Relaxed structures: Ca3Mg2Au3

One point defect at a time was put into Ca3Mg2Au3: Ca vacancy; Ca-on-Au antisite. The perfect cell has 48 atoms. Its lattice was held, and the atoms relaxed.

Ca3Mg2Au3 (P-31m), relaxed in r2SCAN:
{"group": "P-31m", "cell": {"a": 8.583, "c": 5.988}, "sites": [["Au", "6k", 0, 0.3952, 0.7503], ["Ca", "6k", 0, 0.2693, 0.2502], ["Mg", "2c", "1/3", "2/3", 0], ["Mg", "2d", "1/3", "2/3", 0.5]]}

Ca3Mg2Au3 (started in P-31m), relaxed in PBEsol:
{"group": "P6_3/mcm", "cell": {"a": 8.525, "c": 5.906}, "sites": [["Au", "6g", 0, 0.397, 0.75], ["Ca", "6g", 0, 0.267, 0.25], ["Mg", "4d", "1/3", "2/3", 0]]}

A neutral Ca vacancy in Ca3Mg2Au3 (P-31m), 48-atom cell, relaxed in r2SCAN:
47
Lattice="4.2916 -7.4334 -5.9883 -8.5833 0 -5.9883 4.2916 7.4334 -5.9883" pbc="T T T"
Au -1.682 -2.941 -13.489
Ca 1.169 -1.967 -13.534
Ca -2.336 0 -13.467
Ca 6.262 0 -13.473
Ca 1.169 1.967 -13.534
Au -1.682 2.941 -13.489
Ca -3.098 -5.474 -13.414
Au 3.419 0 -13.383
Ca -3.098 5.474 -13.414
Mg -4.281 -2.493 -11.974
Mg -4.281 2.493 -11.974
Au -2.57 -4.474 -10.481
Au 1.698 -2.943 -10.516
Ca -1.148 -2.018 -10.495
Au -3.373 0 -10.495
Ca 2.325 0 -10.466
Au 5.221 0 -10.459
Ca -1.148 2.018 -10.495
Au 1.698 2.943 -10.516
Au -2.57 4.474 -10.481
Mg -0.061 -5.039 -9.002
Mg -4.282 -2.49 -8.982
Mg 4.301 -2.509 -8.981
Mg -4.282 2.49 -8.982
Mg 4.301 2.509 -8.981
Mg -0.061 5.039 -9.002
Au 2.63 -4.524 -7.47
Au -1.703 -2.942 -7.459
Ca 1.159 -2.039 -7.495
Au -5.126 0 -7.546
Ca -2.279 0 -7.497
Au 3.37 0 -7.489
Ca 1.159 2.039 -7.495
Au -1.703 2.942 -7.459
Au 2.63 4.524 -7.47
Mg -0.002 -4.943 -5.989
Mg -4.324 -2.427 -5.979
Mg -4.324 2.427 -5.979
Mg -0.002 4.943 -5.989
Ca 3.151 -5.428 -4.492
Au 1.684 -2.936 -4.474
Ca -1.194 -1.965 -4.465
Au -3.572 0 -4.514
Ca 2.322 0 -4.502
Ca -1.194 1.965 -4.465
Au 1.684 2.936 -4.474
Ca 3.151 5.428 -4.492

A neutral Ca vacancy in Ca3Mg2Au3 (P-31m), 48-atom cell, relaxed in PBEsol:
47
Lattice="4.2626 -7.383 -5.9057 -8.5251 0 -5.9057 4.2626 7.383 -5.9057" pbc="T T T"
Ca 1.156 -1.935 -13.355
Ca 1.156 1.935 -13.355
Au -1.679 -2.935 -13.303
Ca -2.301 0 -13.282
Ca 6.237 0 -13.292
Au -1.679 2.935 -13.303
Ca -3.085 -5.453 -13.224
Au 3.414 0 -13.214
Ca -3.085 5.453 -13.224
Mg -4.256 -2.473 -11.809
Mg -4.256 2.473 -11.809
Au 1.693 -2.938 -10.376
Au 1.693 2.938 -10.376
Au -2.55 -4.424 -10.338
Ca -1.13 -1.983 -10.349
Au -3.368 0 -10.347
Ca 2.29 0 -10.328
Au 5.168 0 -10.317
Ca -1.13 1.983 -10.349
Au -2.55 4.424 -10.338
Mg -0.052 -4.991 -8.874
Mg -4.251 -2.469 -8.859
Mg 4.267 -2.488 -8.857
Mg -4.251 2.469 -8.859
Mg 4.267 2.488 -8.857
Mg -0.052 4.991 -8.874
Au 2.599 -4.479 -7.37
Au -1.699 -2.938 -7.355
Ca 1.141 -2.006 -7.389
Au -5.076 0 -7.419
Ca -2.249 0 -7.39
Au 3.365 0 -7.385
Ca 1.141 2.006 -7.389
Au -1.699 2.938 -7.355
Au 2.599 4.479 -7.37
Mg 0.003 -4.911 -5.905
Mg -4.294 -2.424 -5.898
Mg -4.294 2.424 -5.898
Mg 0.003 4.911 -5.905
Au -3.577 0 -4.456
Ca 3.138 -5.407 -4.431
Au 1.682 -2.928 -4.407
Ca -1.177 -1.935 -4.404
Ca 2.287 0 -4.432
Ca -1.177 1.935 -4.404
Au 1.682 2.928 -4.407
Ca 3.138 5.407 -4.431

A neutral Ca-on-Au antisite in Ca3Mg2Au3 (P-31m), 48-atom cell, relaxed in r2SCAN:
48
Lattice="4.2916 -7.4334 -5.9883 -8.5833 0 -5.9883 4.2916 7.4334 -5.9883" pbc="T T T"
Ca 1.848 0 -16.492
Au 3.482 0 -13.763
Ca -3.124 -5.415 -13.47
Au -1.689 -2.919 -13.495
Ca 1.198 -1.983 -13.489
Ca -2.266 0 -13.507
Ca 1.198 1.983 -13.489
Au -1.689 2.919 -13.495
Ca -3.124 5.415 -13.47
Ca 6.382 0 -13.253
Mg -0.058 -4.731 -12.025
Mg -4.278 -2.483 -11.99
Mg 4.309 -2.422 -11.975
Mg 4.309 2.422 -11.975
Mg -4.278 2.483 -11.99
Mg -0.058 4.731 -12.025
Au -3.384 0 -10.556
Au -2.607 -4.463 -10.484
Au 1.696 -2.914 -10.49
Ca -1.145 -1.952 -10.522
Ca 2.313 0 -10.466
Ca -1.145 1.952 -10.522
Au 1.696 2.914 -10.49
Au -2.607 4.463 -10.484
Au 5.195 0 -10.436
Mg -4.255 -2.477 -8.993
Mg 4.296 -2.437 -8.975
Mg 4.296 2.437 -8.975
Mg -4.255 2.477 -8.993
Mg -0.078 -4.697 -8.932
Mg -0.078 4.697 -8.932
Ca -2.266 0 -7.699
Au 2.585 -4.491 -7.523
Ca 1.173 -1.967 -7.458
Au 3.424 0 -7.462
Ca 1.173 1.967 -7.458
Au 2.585 4.491 -7.523
Au -1.712 -2.899 -7.424
Au -1.712 2.899 -7.424
Au -5.149 0 -7.197
Ca 3.114 -5.392 -4.476
Au 1.766 -2.902 -4.468
Ca -1.023 -2.116 -4.479
Ca -3.669 0 -4.479
Ca -1.023 2.116 -4.479
Au 1.766 2.902 -4.468
Ca 3.114 5.392 -4.476
Ca 2.338 0 -4.447

A neutral Ca-on-Au antisite in Ca3Mg2Au3 (P-31m), 48-atom cell, relaxed in PBEsol:
48
Lattice="4.2626 -7.383 -5.9057 -8.5251 0 -5.9057 4.2626 7.383 -5.9057" pbc="T T T"
Ca 1.842 0 -16.259
Au 3.464 0 -13.556
Ca -3.113 -5.398 -13.28
Au -1.693 -2.911 -13.323
Ca 1.174 -1.959 -13.303
Ca -2.233 0 -13.318
Ca 1.174 1.959 -13.303
Au -1.693 2.911 -13.323
Ca -3.113 5.398 -13.28
Ca 6.351 0 -13.078
Mg -0.064 -4.701 -11.854
Mg -0.064 4.701 -11.854
Mg -4.251 -2.472 -11.824
Mg 4.28 -2.411 -11.81
Mg 4.28 2.411 -11.81
Mg -4.251 2.472 -11.824
Ca -1.128 -1.926 -10.375
Au -3.375 0 -10.414
Ca -1.128 1.926 -10.375
Au -2.58 -4.425 -10.336
Au 1.696 -2.912 -10.345
Ca 2.28 0 -10.33
Au 5.146 0 -10.287
Au 1.696 2.912 -10.345
Au -2.58 4.425 -10.336
Mg -4.228 -2.447 -8.865
Mg 4.265 -2.428 -8.855
Mg -4.228 2.447 -8.865
Mg 4.265 2.428 -8.855
Mg -0.078 -4.667 -8.81
Mg -0.078 4.667 -8.81
Ca -2.224 0 -7.588
Au 2.557 -4.451 -7.422
Ca 1.157 -1.939 -7.36
Au 3.416 0 -7.362
Ca 1.157 1.939 -7.36
Au 2.557 4.451 -7.422
Au -1.713 -2.888 -7.307
Au -1.713 2.888 -7.307
Au -5.098 0 -7.119
Ca 3.106 -5.375 -4.421
Au 1.758 -2.901 -4.404
Ca -1.002 -2.076 -4.414
Ca -3.636 0 -4.419
Ca 2.303 0 -4.391
Ca -1.002 2.076 -4.414
Au 1.758 2.901 -4.404
Ca 3.106 5.375 -4.421
